Computed properties of CdBiO2F (P21/m)

CdBiO2F was built from CdSbO2F (P21/m) by replacing Sb by Bi.

Structure relaxed by HSE06+D3 in the program VASP. Also run on that structure: MS2 (GPAW). Relaxed separately: r2SCAN+D3(BJ) (VASP) and the machine-learned potential SevenNet-0+D3(BJ).

Computing times, on virtual CPUs of a shared Intel Xeon server
Method | k-points | One run
HSE06+D3 (VASP) | 3×4×3 | not given
r2SCAN+D3(BJ) (VASP) | 5×6×4 | not given
MS2 (GPAW) | 5×6×4 | 5.5 min on 6 CPUs
MVS (VASP) | 5×6×4 | not given
DD-r2SCANH (VASP) | 3×4×2 | not given
HSE06+BSE (VASP) | 6×8×5 | not given
SevenNet-0+D3(BJ) | n/a | under 1 s on 1 CPU
One run is the wall time to compute the 10-atom cell from scratch, at fixed geometry with those k-points, plus any analysis of its bands, orbitals and charges, which differs between methods. One run of DD-r2SCANH (VASP) leaves out the run for its permittivity. Semilocal runs correct the energies, forces and stresses of HSE06+D3 (VASP) for a coarse k-mesh, and a single run's time leaves them out. The time of a method with +BSE in its name includes its semilocal bands and screening, but not the run whose gap it borrows.

Spin-orbit coupling is left out of the properties listed below, though the crystal holds Bi. HSE06+D3 (VASP): In tests on layered crystals, this functional mostly had a layer's own lattice within 1%, but put the layers 2 to 3% too far apart. The HSE06+D3 k-mesh is coarse, which can put its gap about 0.05 eV off.

The crystal is monoclinic, P21/m (No. 11), with a = 5.339 Å, b = 4.099 Å, c = 7.553 Å, β = 93.5°. Its sites are O 2e (0.044, 1/4, 0.905), 2e (0.014, 1/4, 0.351); F 2e (0.443, 1/4, 0.686); Cd 2e (0.175, 3/4, 0.388); Bi 2e (0.785, 1/4, 0.119). Cd has 1 F at 2.15 and 4 O at 2.23 to 2.44 Å; Bi has 4 O at 2.07 to 2.26 Å.

Property | Method and value
Band gap (eV) | HSE06+D3 gives 3.89, r2SCAN+D3(BJ) gives 3.12, MS2 gives 2.81
Formation energy (eV/atom) | r2SCAN+D3(BJ) gives −1.678, SevenNet-0+D3(BJ) gives −1.537
Volume per atom (Å³) | HSE06+D3 gives 16.50, r2SCAN+D3(BJ) gives 16.02, SevenNet-0+D3(BJ) gives 17.23
Bulk modulus (GPa) | SevenNet-0+D3(BJ) gives 39
Harmonic-mean electron mass (m_e) | r2SCAN+D3(BJ) gives 0.850
Harmonic-mean hole mass (m_e) | r2SCAN+D3(BJ) gives 1.52

In HSE06+D3 the gap is indirect. Local-orbital vdW-DF2 in the program SIESTA disagrees on the volume per atom, giving 18.61 Å³. Excitons were added by the Bethe-Salpeter equation (HSE06+BSE, in VASP), on r2SCAN bands moved rigidly to the gap of HSE06+D3. In tests, such excitons' binding energies lay 10 to 90% above those of published calculations. The ions are held still. In a polar crystal their screening weakens the real binding, at times severalfold if it is well under 1 eV. The equation's k-mesh and limited bands can put its refractive index 5% off, or 10% near the absorption edge. HSE06's gap is often 1 to 3 eV too narrow in a wide-gap crystal, and about 1 eV in a thin film, which puts the excitons too low by as much, and an index up to 15% too high. In HSE06+BSE, the lowest direct exciton's binding energy is 0.53 eV, the lowest bright exciton's energy is 3.49 eV and the mean refractive index at 589 nm is 2.19. The binding energy counts from the smallest direct gap, and that exciton is dark or weak.

At 0 K, SevenNet-0+D3(BJ) finds no imaginary vibration in a supercell of 40 atoms.